Relaxed structures: NbWTa2Te8

In NbWTa2Te8, every Ta atom was replaced by Sn or Pt. Each began in the structure of NbWTa2Te8, and the atoms and the lattice relaxed within its symmetry.

NbWSn2Te8 (Pmm2), unstable to distortion according to a learned potential, relaxed in rev-vdW-DF2 (VASP):
{"group": "Pmm2", "cell": {"a": 3.662, "b": 14.934, "c": 6.218}, "sites": [["Nb", "1a", 0, 0, 0.1836], ["Sn", "1b", 0, 0.5, 0.8192], ["Sn", "1d", 0.5, 0.5, 0.3421], ["Te", "2g", 0, 0.1172, 0.8288], ["Te", "2g", 0, 0.3501, 0.1597], ["Te", "2h", 0.5, 0.1269, 0.3346], ["Te", "2h", 0.5, 0.34, 0.6798], ["W", "1c", 0.5, 0, 0.6491]]}

NbWPt2Te8 (Pmm2), relaxed in rev-vdW-DF2 (VASP):
{"group": "Pmm2", "cell": {"a": 3.709, "b": 12.983, "c": 6.411}, "sites": [["Nb", "1a", 0, 0, 0.1707], ["Pt", "1b", 0, 0.5, 0.8326], ["Pt", "1d", 0.5, 0.5, 0.3344], ["Te", "2g", 0, 0.1348, 0.8284], ["Te", "2g", 0, 0.3722, 0.1666], ["Te", "2h", 0.5, 0.1391, 0.3367], ["Te", "2h", 0.5, 0.3713, 0.6688], ["W", "1c", 0.5, 0, 0.6614]]}
